Relaxed structures: HfNbCN

In HfNbCN, every Nb atom was replaced by Ta or W. Each began in the structure of HfNbCN, and the atoms and the lattice relaxed within its symmetry.

HfTaCN (P4/mmm), relaxed in PBE (GPAW):
{"group": "P4/mmm", "cell": {"a": 3.185, "c": 4.54}, "sites": [["C", "1d", 0.5, 0.5, 0.5], ["Hf", "1c", 0.5, 0.5, 0], ["N", "1a", 0, 0, 0], ["Ta", "1b", 0, 0, 0.5]]}

HfWCN (P4/mmm), unstable to distortion according to a learned potential, relaxed in PBE (GPAW):
{"group": "P4/mmm", "cell": {"a": 3.133, "c": 4.549}, "sites": [["C", "1d", 0.5, 0.5, 0.5], ["Hf", "1c", 0.5, 0.5, 0], ["N", "1a", 0, 0, 0], ["W", "1b", 0, 0, 0.5]]}

HfWCN (P4/mmm), held on the lattice of HfNbCN, relaxed in PBE (GPAW):
{"group": "P4/mmm", "cell": {"a": 3.184, "c": 4.552}, "sites": [["C", "1d", 0.5, 0.5, 0.5], ["Hf", "1c", 0.5, 0.5, 0], ["N", "1a", 0, 0, 0], ["W", "1b", 0, 0, 0.5]]}
